Tetragonal CaRh2Al2 from first principles

The starting structure is a calculated one from the Alexandria database (agm002953084).

How was it computed?
VASP relaxed the cell in r2SCAN, with PBE PAW potentials (Al, Ca_sv, Rh_pv), a 450 eV cutoff, Gaussian smearing of 0.1 eV. A copy was also relaxed with PBEsol (VASP) and the machine-learned potential PET-MAD-S 1.6.

Computing times, on virtual CPUs of a shared Intel Xeon server
Method | k-points | One run
r2SCAN (VASP) | 4×4×11 | not given
r2SCAN (GPAW) | 4×4×11 | 7.5 min on 8 CPUs
PBEsol (VASP) | 4×4×11 | not given
r2SCAN+rVV10 (VASP) | 4×4×11 | not given
HSE06 (VASP) | 4×4×10 | not given
PET-MAD-S 1.6 | n/a | under 1 s on 1 CPU
PBEsol+DMFT (w2dynamics) | 12×6×6 | not given
One run is the wall time to compute the 10-atom cell from scratch, at fixed geometry with those k-points, plus any analysis of its bands, orbitals and charges, which differs between methods. HSE06 (VASP) takes its exact exchange from every second k-point along each axis. DMFT's k-points and times are for primitive cells, which can have fewer atoms, and one run covers its bands and all the iterations of its loop.

The density of states is a broadened average over interpolated bands, and can be 20% or more from the value at the Fermi level itself.

Where are the atoms?
The crystal is tetragonal (P4/mbm). Its primitive cell in JSON:
{"lattice_angstrom": [[7.4424, 0.0, 0.0], [0.0, 7.4424, 0.0], [0.0, 0.0, 2.9132]], "species": ["Al", "Al", "Al", "Al", "Ca", "Ca", "Rh", "Rh", "Rh", "Rh"], "fractional": [[0.3624, 0.8624, 0.5], [0.6376, 0.1376, 0.5], [0.1376, 0.3624, 0.5], [0.8624, 0.6376, 0.5], [0.0, 0.0, 0.0], [0.5, 0.5, 0.0], [0.152, 0.652, 0.0], [0.848, 0.348, 0.0], [0.348, 0.152, 0.0], [0.652, 0.848, 0.0]]}

What does the calculation predict?
Property | Method and value
Formation energy (eV/atom) | r2SCAN gives −0.845, PBEsol gives −0.781, PET-MAD-S 1.6 gives −0.849
Volume per atom (Å³) | r2SCAN gives 16.14, PBEsol gives 15.92, PET-MAD-S 1.6 gives 16.09
Bulk modulus (GPa) | PBEsol gives 134, PET-MAD-S 1.6 gives 125
Density of states at E_F (states/eV per atom) | r2SCAN gives 0.29, PBEsol gives 0.31

It has no band gap in r2SCAN, and the states at the Fermi level are mainly Rh d. It has none in HSE06 either. Dynamical mean-field theory (PBEsol+DMFT in w2dynamics; U = 4.5 eV and J = 0.67 eV on Rh d) describes the paramagnet at 600 K. Such results depend on U and J. The paramagnet is a Fermi liquid. It has a mass enhancement of 1.0 and no large unscreened d moment.

What is known of its stability?
At 0 K, PBEsol finds it unstable, with imaginary vibration at the zone centre (down to 29i cm⁻¹).